Crystal record: WNi2 (P6/mmm)

This crystal was derived from MoNi2 (P6/mmm) by replacing Mo by W.

We optimised the atoms and lattice with plane-wave r2SCAN in our DFT code, keeping the symmetry. We then ran RPA@r2SCAN (VASP) on the result. For comparison we relaxed it with the hybrid HSE06 (our DFT code) and PBEsol (our DFT code).

Computing times, on virtual CPUs of a shared AMD EPYC server
Method | k-points | One run
r2SCAN (our DFT code) | 11×11×15 | 23 s on 1 CPU
r2SCAN (VASP) | 11×11×15 | not given
PBEsol (our DFT code) | 11×11×15 | 16 s on 1 CPU
rMS-RPBEl (VASP) | 11×11×15 | not given
r2SCAN+rVV10 (VASP) | 11×11×15 | not given
HSE06 (our DFT code) | 9×9×12 | 17 s on 4 CPUs
HISS (our DFT code) | 9×9×12 | 18 s on 4 CPUs
RPA@r2SCAN (VASP) | n/a | not given
One run is the wall time to compute the 3-atom cell from scratch, at fixed geometry with those k-points, plus any analysis of its bands, orbitals and charges, which differs between methods. The RPA's time for a cell covers about twenty starts of its program, on the primitive cell and several k-meshes, which count as one run.

The properties listed below are for a state with no moment on Ni. The RPA's numerical error is about 5 meV per atom in a crystal with a clear gap and 15 in one without, or at times three times that, so it doesn't resolve smaller differences. Its formation energies count from magnetic elements whose own energies can be 0.1 to 0.2 eV per atom off. HSE06 tends to make a metal's bands too wide and its moments too large, so a GGA is often nearer to measurement. The density of states is a broadened average over interpolated bands, and can be 20% or more from the value at the Fermi level itself.

The crystal is hexagonal (P6/mmm). Its primitive cell in POSCAR format:
WNi2
1.0
4.0628 0 0
-2.0314 3.5185 0
0 0 2.5325
Ni W
2 1
Direct
0.3333 0.6667 0.5
0.6667 0.3333 0.5
0 0 0

Property | Method and value
Formation energy (eV/atom) | r2SCAN gives 0.003, HSE06 gives 0.133, PBEsol gives −0.077, RPA@r2SCAN gives 0.028
Volume per atom (Å³) | r2SCAN gives 12.07, HSE06 gives 11.96, PBEsol gives 11.97
Bulk modulus (GPa) | HSE06 gives 280, PBEsol gives 281
Density of states at E_F (states/eV per atom) | r2SCAN gives 0.72, HSE06 gives 0.50, PBEsol gives 0.76
Shear modulus (GPa) | HSE06 gives 102, PBEsol gives 112
Debye temperature from elasticity (K) | HSE06 gives 396, PBEsol gives 413
Highest phonon at Γ (cm⁻¹) | HSE06 gives 324, PBEsol gives 329

It has no band gap in r2SCAN, and the states at the Fermi level are mainly Ni d and W d. It has none in HSE06 or HISS either. The force field EAM disagrees on the bulk modulus, giving 174 GPa.

At 0 K, PBEsol finds no imaginary vibration at the zone centre.